Computed properties of Mo2RhAl (Pmmm)

This crystal was derived from Mo2RhPt (Pmmm) by replacing Pt by Al.

Structure relaxed by r2SCAN in our DFT code. Relaxed separately: PBEsol (our DFT code).

Computing times, on virtual CPUs of a shared AMD EPYC server
Method | k-points | One run
r2SCAN (our DFT code) | 14×9×7 | 27 s on 1 CPU
PBEsol (our DFT code) | 14×9×7 | 18 s on 1 CPU
MS-PBEl (VASP) | 14×9×7 | not given
rSCAN (GPAW) | 14×9×7 | not given
HSE06 (our DFT code) | 11×7×6 | 49 s on 2 CPUs
HISS (our DFT code) | 11×7×6 | 42 s on 2 CPUs
PBEsol+DMFT (w2dynamics) | 16×10×8 | not given
One run is the wall time to compute the 4-atom cell from scratch, at fixed geometry with those k-points, plus any analysis of its bands, orbitals and charges, which differs between methods. DMFT's k-points and times are for primitive cells, which can have fewer atoms, and one run covers its bands and all the iterations of its loop.

The plasma energy is the unscreened one, from the bands' slopes on the Fermi surface, which was sampled on a fine grid of its own, and not on the k-mesh. It is not the plasmon's energy, which is shifted by transitions between bands. Among metals that have been measured, Drude fits to optical data mostly come within 10% of such values for simple and noble metals. They are up to about 40% lower for transition metals and their compounds, and lower still for strongly correlated ones. The mean over directions is a root mean square. The product ρλ of resistivity and mean free path follows from the Fermi surface alone, which was sampled on a fine grid of its own, and not on the k-mesh. It assumes one mean free path λ for all electrons, and gives neither ρ nor λ by itself. The smaller it is, the less resistivity a thin film's or wire's surfaces add. As a guide to real films it is rough: among metals that have been measured, fits to resistivity against thickness match it for some, and are larger for most, at times tenfold. The mean over directions is a harmonic one.

The crystal is orthorhombic (Pmmm). Its primitive cell in fractional coordinates:
a, b, c = 2.723, 4.221, 5.12 Å; α, β, γ = 90°, 90°, 90°
Mo 0 0 0.2551
Mo 0 0 0.7449
Rh 0.5 0.5 0
Al 0.5 0.5 0.5

Property | Method and value
Formation energy (eV/atom) | r2SCAN gives −0.258, PBEsol gives −0.244
Volume per atom (Å³) | r2SCAN gives 14.71, PBEsol gives 14.50
Drude plasma energy (mean over directions), in eV | r2SCAN gives 5.22, PBEsol gives 5.14
Resistivity times mean free path, ρλ (mean over directions), in 10⁻¹⁶ Ω m² | r2SCAN gives 10.42, PBEsol gives 10.21

It has no band gap in r2SCAN, and the states at the Fermi level are mainly Mo d and Rh d. It has none in HSE06 or HISS either. Dynamical mean-field theory (PBEsol+DMFT in w2dynamics; U = 3.2 eV and J = 0.53 eV on Mo d; U = 4.5 eV and J = 0.67 eV on Rh d) describes the paramagnet at 600 K. Such results depend on U and J. The paramagnet is a Fermi liquid. It has a mass enhancement of 1.1 and no large unscreened d moment.

At 0 K, PBEsol finds an imaginary vibration in a supercell of 120 atoms, which may only come from too few k-points, though PBEsol in the program VASP finds no imaginary vibration at the zone centre.